Relaxed structures: AgAlTe2

Biaxial strain was applied to AgAlTe2 in the (0001) plane. Positive strain is tensile. The atoms and the rest of the lattice relaxed, so that the only stress is the imposed one.

AgAlTe2 (P-3m1), -1.5% biaxial strain in the (0001) plane, relaxed in PBE (VASP):
{"group": "P-3m1", "cell": {"a": 4.009, "c": 7.178}, "sites": [["Ag", "1b", 0, 0, 0.5], ["Al", "1a", 0, 0, 0], ["Te", "2d", "1/3", "2/3", 0.773]]}

AgAlTe2 (P-3m1), +1.5% biaxial strain in the (0001) plane, relaxed in PBE (VASP):
{"group": "P-3m1", "cell": {"a": 4.131, "c": 6.975}, "sites": [["Ag", "1b", 0, 0, 0.5], ["Al", "1a", 0, 0, 0], ["Te", "2d", "1/3", "2/3", 0.7719]]}

AgAlTe2 (P-3m1), +3% biaxial strain in the (0001) plane, relaxed in PBE (VASP):
{"group": "P-3m1", "cell": {"a": 4.192, "c": 6.866}, "sites": [["Ag", "1b", 0, 0, 0.5], ["Al", "1a", 0, 0, 0], ["Te", "2d", "1/3", "2/3", 0.7707]]}

AgAlTe2 (P-3m1), +3% biaxial strain in the (0001) plane, other dimensions held, relaxed in PBE (VASP):
{"group": "P-3m1", "cell": {"a": 4.192, "c": 7.078}, "sites": [["Ag", "1b", 0, 0, 0.5], ["Al", "1a", 0, 0, 0], ["Te", "2d", "1/3", "2/3", 0.7742]]}
